Relaxed structures: SrZn2AsSb

In SrZn2AsSb, a fraction x of the As atoms was replaced by P. Every composition used one cell of 15 atoms with 3 of these sites, and the atoms and the lattice relaxed.

SrZn2AsSb (P3m1), relaxed in revPBE (SIESTA):
{"group": "P3m1", "cell": {"a": 4.493, "c": 7.59}, "sites": [["As", "1c", "2/3", "1/3", 0.7331], ["Sb", "1b", "1/3", "2/3", 0.2648], ["Sr", "1a", 0, 0, 0.9831], ["Zn", "1b", "1/3", "2/3", 0.6342], ["Zn", "1c", "2/3", "1/3", 0.3848]]}

Sr3Zn6As2PSb3 (P31m), relaxed in revPBE (SIESTA):
{"group": "P31m", "cell": {"a": 7.73, "c": 7.566}, "sites": [["As", "2b", "1/3", "2/3", 0.7318], ["P", "1a", 0, 0, 0.7314], ["Sb", "3c", 0, 0.3322, 0.2647], ["Sr", "3c", 0, 0.669, 0.9809], ["Zn", "1a", 0, 0, 0.394], ["Zn", "2b", "1/3", "2/3", 0.3832], ["Zn", "3c", 0, 0.3236, 0.636]]}

Sr3Zn6AsP2Sb3 (P31m), relaxed in revPBE (SIESTA):
{"group": "P31m", "cell": {"a": 7.681, "c": 7.537}, "sites": [["As", "1a", 0, 0, 0.2693], ["P", "2b", "1/3", "2/3", 0.2692], ["Sb", "3c", 0, 0.3347, 0.7356], ["Sr", "3c", 0, 0.6645, 0.0216], ["Zn", "1a", 0, 0, 0.6179], ["Zn", "2b", "1/3", "2/3", 0.6057], ["Zn", "3c", 0, 0.3425, 0.3637]]}

SrZn2PSb (P3m1), relaxed in PBEsol (VASP):
{"group": "P3m1", "cell": {"a": 4.265, "c": 7.347}, "sites": [["P", "1c", "2/3", "1/3", 0.2733], ["Sb", "1b", "1/3", "2/3", 0.7331], ["Sr", "1a", 0, 0, 0.0242], ["Zn", "1b", "1/3", "2/3", 0.3598], ["Zn", "1c", "2/3", "1/3", 0.6097]]}

SrZn2PSb (P3m1), relaxed in revPBE (SIESTA):
{"group": "P3m1", "cell": {"a": 4.408, "c": 7.507}, "sites": [["P", "1c", "2/3", "1/3", 0.73], ["Sb", "1b", "1/3", "2/3", 0.2639], ["Sr", "1a", 0, 0, 0.9758], ["Zn", "1b", "1/3", "2/3", 0.6368], ["Zn", "1c", "2/3", "1/3", 0.3934]]}
